Relaxed structures: LaPd2As2

In LaPd2As2, a fraction x of the As atoms was replaced by P. Every composition used one cell of 10 atoms with 4 of these sites, and the atoms and the lattice relaxed.

LaPd2As2 (Fmmm), relaxed in r2SCAN (our DFT code):
{"group": "Fmmm", "cell": {"a": 6.117, "b": 6.124, "c": 10.448}, "sites": [["As", "8i", 0, 0, 0.3798], ["La", "4a", 0, 0, 0], ["Pd", "8f", 0.25, 0.25, 0.25]]}

LaPd2As2 (Fmmm), relaxed in vdW-DF-cx (VASP):
{"group": "Fmmm", "cell": {"a": 6.064, "b": 6.073, "c": 10.44}, "sites": [["As", "8i", 0, 0, 0.3795], ["La", "4a", 0, 0, 0], ["Pd", "8f", 0.25, 0.25, 0.25]]}

La2Pd4As3P (Amm2), relaxed in LDA (Quantum ESPRESSO):
{"group": "Amm2", "cell": {"a": 6.008, "b": 5.978, "c": 10.147}, "sites": [["As", "2a", 0, 0, 0.3888], ["As", "2b", 0.5, 0, 0.1252], ["As", "2b", 0.5, 0, 0.8789], ["La", "2a", 0, 0, 0.0005], ["La", "2b", 0.5, 0, 0.5006], ["P", "2a", 0, 0, 0.6234], ["Pd", "8f", 0.239, 0.2429, 0.7457]]}

LaPd2AsP (I4mm), relaxed in r2SCAN (our DFT code):
{"group": "I4mm", "cell": {"a": 4.256, "c": 10.289}, "sites": [["As", "2a", 0, 0, 0.3919], ["La", "2a", 0, 0, 0.0011], ["P", "2a", 0, 0, 0.626], ["Pd", "4b", 0, 0.5, 0.2405]]}

LaPd2AsP (started in I4mm), relaxed in LDA (Quantum ESPRESSO):
{"group": "Fmm2", "cell": {"a": 5.915, "b": 5.916, "c": 10.143}, "sites": [["As", "4a", 0, 0, 0.39], ["La", "4a", 0, 0, 0.0006], ["P", "4a", 0, 0, 0.6262], ["Pd", "8b", 0.25, 0.25, 0.2416]]}

LaPd2AsP (started in I4mm), relaxed in vdW-DF-cx (VASP):
{"group": "Fmm2", "cell": {"a": 5.968, "b": 5.972, "c": 10.248}, "sites": [["As", "4a", 0, 0, 0.3901], ["La", "4a", 0, 0, 0.0009], ["P", "4a", 0, 0, 0.6254], ["Pd", "8b", 0.25, 0.25, 0.2417]]}

La2Pd4AsP3 (Amm2), relaxed in LDA (Quantum ESPRESSO):
{"group": "Amm2", "cell": {"a": 5.919, "b": 5.887, "c": 9.916}, "sites": [["As", "2a", 0, 0, 0.3862], ["La", "2a", 0, 0, 0.0007], ["La", "2b", 0.5, 0, 0.4992], ["P", "2a", 0, 0, 0.6275], ["P", "2b", 0.5, 0, 0.1146], ["P", "2b", 0.5, 0, 0.8878], ["Pd", "8f", 0.2603, 0.244, 0.746]]}

LaPd2P2 (Fmmm), relaxed in r2SCAN (our DFT code):
{"group": "Fmmm", "cell": {"a": 5.949, "b": 5.957, "c": 9.954}, "sites": [["La", "4a", 0, 0, 0], ["P", "8i", 0, 0, 0.3867], ["Pd", "8f", 0.25, 0.25, 0.25]]}

LaPd2P2 (Fmmm), relaxed in LDA (Quantum ESPRESSO):
{"group": "Fmmm", "cell": {"a": 5.843, "b": 5.846, "c": 9.825}, "sites": [["La", "4a", 0, 0, 0], ["P", "8i", 0, 0, 0.3856], ["Pd", "8f", 0.25, 0.25, 0.25]]}

LaPd2P2 (Fmmm), relaxed in vdW-DF-cx (VASP):
{"group": "Fmmm", "cell": {"a": 5.895, "b": 5.896, "c": 9.933}, "sites": [["La", "4a", 0, 0, 0], ["P", "8i", 0, 0, 0.3862], ["Pd", "8f", 0.25, 0.25, 0.25]]}
